Relaxed structures: In7GaTe2Se6

One point defect at a time was put into In7GaTe2Se6: Se vacancy (site 1 of 6); Se vacancy (site 3 of 6); In vacancy (site 2 of 7). The perfect cell has 32 atoms. Its lattice was held, and the atoms relaxed.

In7GaTe2Se6 (Pm), relaxed in r2SCAN+D3(BJ):
{"group": "Pm", "cell": {"a": 7.045, "b": 4.065, "c": 17.003, "beta": 90.05}, "sites": [["Ga", "1b", 0.5051, 0.5, 0.5915], ["In", "1a", 0.3323, 0, 0.9118], ["In", "1a", 0.3326, 0, 0.076], ["In", "1a", 0.996, 0, 0.5897], ["In", "1a", 0.9969, 0, 0.4273], ["In", "1b", 0.503, 0.5, 0.4371], ["In", "1b", 0.8343, 0.5, 0.9123], ["In", "1b", 0.8348, 0.5, 0.0762], ["Se", "1a", 0.348, 0, 0.6531], ["Se", "1a", 0.6664, 0, 0.8403], ["Se", "1a", 0.6667, 0, 0.1485], ["Se", "1b", 0.1664, 0.5, 0.8385], ["Se", "1b", 0.1675, 0.5, 0.1498], ["Se", "1b", 0.8176, 0.5, 0.6602], ["Te", "1a", 0.3388, 0, 0.3468], ["Te", "1b", 0.8268, 0.5, 0.3408]]}

In7GaTe2Se6 (Pm), relaxed in rVV10:
{"group": "Pm", "cell": {"a": 7.219, "b": 4.167, "c": 16.796, "beta": 90.03}, "sites": [["Ga", "1b", 0.5045, 0.5, 0.5941], ["In", "1a", 0.3314, 0, 0.9091], ["In", "1a", 0.3317, 0, 0.0785], ["In", "1a", 0.9975, 0, 0.5922], ["In", "1a", 0.9984, 0, 0.4248], ["In", "1b", 0.5027, 0.5, 0.4346], ["In", "1b", 0.8341, 0.5, 0.9098], ["In", "1b", 0.8344, 0.5, 0.0786], ["Se", "1a", 0.3478, 0, 0.6579], ["Se", "1a", 0.666, 0, 0.1527], ["Se", "1a", 0.666, 0, 0.8363], ["Se", "1b", 0.1659, 0.5, 0.8339], ["Se", "1b", 0.167, 0.5, 0.1545], ["Se", "1b", 0.8188, 0.5, 0.6641], ["Te", "1a", 0.3396, 0, 0.3422], ["Te", "1b", 0.8275, 0.5, 0.3369]]}

A neutral Se vacancy (site 1 of 6) in In7GaTe2Se6 (Pm), 32-atom cell, relaxed in r2SCAN+D3(BJ):
31
Lattice="-7.0449 4.0648 0.0031 7.0449 4.0648 -0.0031 0.0064 -4.0648 -17.0031" pbc="T T T"
In -2.345 -0.019 -15.633
In 4.7 0.019 -15.636
In 1.14 2.032 -15.556
In 1.149 -2.032 -15.368
Se -1.204 -2.032 -14.255
Se -4.675 -0.04 -14.304
Se 2.37 0.04 -14.308
Se -1.218 2.032 -14.35
Se -5.767 2.032 -11.198
Se 1.276 2.032 -11.191
Se -2.468 -0.004 -11.066
Se 4.577 0.004 -11.069
In 0.015 -0.002 -10.001
Ga -3.569 2.032 -10.019
Ga 3.473 2.032 -10.007
In 0.015 4.067 -10.001
In -3.558 2.032 -7.393
In 3.483 2.032 -7.369
In 0.009 -0.002 -7.241
In 0.009 4.067 -7.241
Te -2.392 0.01 -5.847
Te -5.842 2.032 -5.761
Te 1.184 2.032 -5.75
Te -2.392 4.055 -5.847
Se -4.706 4.041 -2.556
Se 2.339 4.089 -2.559
Se -1.283 6.097 -2.489
In -2.234 3.672 -1.461
In 4.811 4.458 -1.465
In 1.071 6.097 -1.336
In 1.569 2.032 -1.14

A neutral Se vacancy (site 1 of 6) in In7GaTe2Se6 (Pm), 32-atom cell, relaxed in rVV10:
31
Lattice="-7.2191 4.1674 0.0023 7.2191 4.1674 -0.0023 0.0048 -4.1674 -16.7964" pbc="T T T"
In -2.398 -0.013 -15.413
In 4.822 0.013 -15.416
In 1.148 2.084 -15.334
In 1.145 -2.084 -15.107
Se -4.799 -0.041 -14.076
Se 2.42 0.041 -14.079
Se -1.251 2.084 -14.082
Se -1.26 -2.084 -13.987
Se -5.91 2.084 -11.129
Se 1.31 2.084 -11.124
Se -2.526 -0.006 -11.019
Se 4.693 0.006 -11.021
In 0.009 -0.001 -9.927
Ga -3.646 2.084 -9.941
Ga 3.569 2.084 -9.919
In 0.009 4.168 -9.927
In -3.632 2.084 -7.261
In 3.584 2.084 -7.215
In 0.009 0 -7.113
In 0.009 4.167 -7.113
Te -2.439 0.018 -5.686
Te -2.439 4.15 -5.686
Te -5.982 2.084 -5.632
Te 1.211 2.084 -5.604
Se -4.826 4.152 -2.588
Se 2.393 4.183 -2.59
Se -1.297 6.251 -2.577
In -2.265 3.782 -1.522
In 4.954 4.553 -1.524
In 1.098 6.251 -1.372
In 1.534 2.084 -1.158

A neutral Se vacancy (site 3 of 6) in In7GaTe2Se6 (Pm), 32-atom cell, relaxed in r2SCAN+D3(BJ):
31
Lattice="-7.0449 4.0648 0.0031 7.0449 4.0648 -0.0031 0.0064 -4.0648 -17.0031" pbc="T T T"
In 1.126 -2.032 -15.504
In -2.392 0.003 -15.461
In 4.653 -0.003 -15.464
In 1.139 2.032 -15.462
Se -1.209 -2.032 -14.224
Se -4.748 0.018 -14.233
Se 2.297 -0.018 -14.236
Se -1.209 2.032 -14.229
Se -2.475 0.008 -11.132
Se 4.57 -0.008 -11.135
Se 1.199 2.032 -11.132
In 0.113 -0.443 -10.239
In 0.113 4.508 -10.239
Ga 3.395 2.032 -10.064
Ga -2.969 2.032 -9.846
In 0.028 -0.066 -7.432
In 3.515 2.032 -7.448
In 0.028 4.131 -7.432
In -3.477 2.032 -7.263
Te 1.152 2.032 -5.966
Te -2.31 -0.064 -5.874
Te -2.31 4.129 -5.874
Te -5.815 2.032 -5.798
Se -1.224 2.032 -2.518
Se -4.729 4.064 -2.505
Se 2.316 4.066 -2.508
Se -1.204 6.097 -2.488
In 1.128 2.032 -1.287
In -2.385 4.062 -1.254
In 4.66 4.068 -1.257
In 1.149 6.097 -1.253

A neutral Se vacancy (site 3 of 6) in In7GaTe2Se6 (Pm), 32-atom cell, relaxed in rVV10:
31
Lattice="-7.2191 4.1674 0.0023 7.2191 4.1674 -0.0023 0.0048 -4.1674 -16.7964" pbc="T T T"
In 1.14 -2.084 -15.281
In -2.461 0.006 -15.231
In 4.758 -0.006 -15.234
In 1.157 2.084 -15.23
Se -1.253 -2.084 -13.979
Se -4.877 0.022 -13.99
Se 2.342 -0.022 -13.992
Se -1.247 2.084 -13.981
Se -2.518 0.012 -11.053
Se 4.701 -0.012 -11.055
Se 1.247 2.084 -11.07
In 0.158 -0.453 -10.198
In 0.158 4.62 -10.198
Ga 3.499 2.084 -9.984
Ga -3.057 2.084 -9.74
In 0.034 -0.077 -7.317
In 3.592 2.084 -7.313
In 0.034 4.244 -7.317
In -3.589 2.084 -7.095
Te 1.168 2.084 -5.829
Te 4.857 4.1 -5.737
Te -2.362 4.235 -5.734
Te -5.981 2.084 -5.623
Se -1.263 2.084 -2.573
Se -4.849 4.169 -2.559
Se 2.37 4.166 -2.561
Se -1.234 6.251 -2.538
In 1.148 2.084 -1.322
In -2.449 4.166 -1.285
In 4.771 4.169 -1.288
In 1.177 6.251 -1.283

A neutral In vacancy (site 2 of 7) in In7GaTe2Se6 (Pm), 32-atom cell, spin-polarized, relaxed in r2SCAN+D3(BJ):
31
Lattice="-7.0449 4.0648 0.0031 7.0449 4.0648 -0.0031 0.0064 -4.0648 -17.0031" pbc="T T T"
In 1.222 -2.031 -15.456
In -2.305 0 -15.457
In 4.739 0 -15.479
In 1.222 2.031 -15.456
Se -1.131 -2.037 -14.22
Se -4.65 0 -14.224
Se 2.4 0 -14.227
Se -1.131 2.037 -14.22
Se -2.194 0 -11.054
Se -5.448 1.94 -11.083
Se 1.597 2.125 -11.086
In 0.409 0 -10.282
Se -1.803 4.065 -10.276
Ga -3.332 1.999 -9.992
Ga 3.713 2.065 -9.995
In -0.731 4.065 -7.828
In -0.248 0 -7.521
In -3.714 1.892 -7.414
In 3.331 2.172 -7.417
Te 0.792 2.248 -6.285
Te 0.792 5.881 -6.285
Te -2.793 4.065 -5.883
Te 4.583 4.065 -5.777
Se -1.162 2.037 -2.514
Se -4.696 4.065 -2.495
Se 2.356 4.065 -2.51
Se -1.162 6.092 -2.514
In 1.178 2.037 -1.25
In -2.337 4.065 -1.256
In 4.712 4.065 -1.274
In 1.178 6.093 -1.25

A neutral In vacancy (site 2 of 7) in In7GaTe2Se6 (Pm), 32-atom cell, spin-polarized, relaxed in rVV10:
31
Lattice="-7.2191 4.1674 0.0023 7.2191 4.1674 -0.0023 0.0048 -4.1674 -16.7964" pbc="T T T"
In 1.255 -2.08 -15.233
In -2.363 0 -15.225
In 4.857 0 -15.246
In 1.255 2.08 -15.233
Se -1.155 -2.088 -13.973
Se -4.769 0 -13.98
Se 2.457 0 -13.981
Se -1.155 2.088 -13.973
Se -2.26 0 -11.004
Se -5.604 1.985 -11.019
Se 1.615 2.183 -11.021
In 0.399 0 -10.194
Se -1.833 4.167 -10.213
Ga -3.424 2.056 -9.916
Ga 3.796 2.111 -9.918
In -0.72 4.167 -7.695
In -0.218 0 -7.389
In -3.817 1.95 -7.277
In 3.402 2.218 -7.28
Te 0.818 2.302 -6.106
Te 0.818 6.033 -6.106
Te -2.849 4.167 -5.736
Te 4.706 4.167 -5.654
Se -1.199 2.089 -2.568
Se -4.817 4.167 -2.552
Se 2.415 4.167 -2.567
Se -1.199 6.246 -2.568
In 1.201 2.09 -1.29
In -2.4 4.167 -1.287
In 4.827 4.167 -1.303
In 1.201 6.245 -1.29
